Orthorhombic Zn4SeTe3 from first principles

Zn4SeTe3 was built from Ca4SeTe3 (Cmmm) by replacing Ca by Zn.

Structure relaxed by r2SCAN in our DFT code. Relaxed separately: PBEsol (our DFT code), the machine-learned potential PET-OMat-S and GAM (VASP).

Computing times, on virtual CPUs of a shared AMD EPYC server
Method | k-points | One run
r2SCAN (our DFT code) | 6×6×9 | 63 s on 1 CPU
r2SCAN (GPAW) | 6×6×9 | not given
PBEsol (our DFT code) | 6×6×9 | 59 s on 1 CPU
GAM (VASP) | 6×6×9 | not given
r2SCAN+SOC (our DFT code) | 6×6×9 | 75 s on 2 CPUs
HSE06 (our DFT code) | 3×3×5 | 41 s on 2 CPUs
PET-OMat-S | n/a | under 1 s on 1 CPU
One run is the wall time to compute the 8-atom cell from scratch, at fixed geometry with those k-points, plus any analysis of its bands, orbitals and charges, which differs between methods.

A machine-learned potential finds that this structure, once disturbed, distorts and gains at least 141 meV per atom. GAM is a nonseparable gradient functional of the Minnesota family, made for molecules, including those with transition metals. The density of states is a broadened average over interpolated bands, and can be 20% or more from the value at the Fermi level itself.

data_Zn4SeTe3
_symmetry_space_group_name_H-M 'Cmmm'
_symmetry_Int_Tables_number 65
_cell_length_a 8.045
_cell_length_b 11.264
_cell_length_c 3.943
_cell_angle_alpha 90
_cell_angle_beta 90
_cell_angle_gamma 90
loop_
_atom_site_label
_atom_site_fract_x
_atom_site_fract_y
_atom_site_fract_z
Zn1 0.2352 0 0
Zn2 0 0.244 0.5
Se1 0 0 0.5
Te1 0 0.5 0.5
Te2 0.25 0.25 0

At 0 K, PBEsol finds it unstable, with imaginary vibration at the zone centre (down to 32i cm⁻¹).

Property | r2SCAN | PBEsol | PET-OMat-S | GAM
Formation energy (eV/atom) | −0.279 | −0.206 | −0.216 | 0.050
Volume per atom (Å³) | 22.33 | 21.57 | 23.11 | 25.34
Bulk modulus (GPa) | n/a | 68 | 51 | n/a
Density of states at E_F (states/eV per atom) | 0.40 | 0.44 | n/a | 0.49
Shear modulus (GPa) | n/a | 25 | 26 | n/a
Debye temperature from elasticity (K) | n/a | 225 | 233 | n/a
Highest phonon at Γ (cm⁻¹) | n/a | 160 | 150 | n/a

It has no band gap in r2SCAN, and the states at the Fermi level are mainly Te p.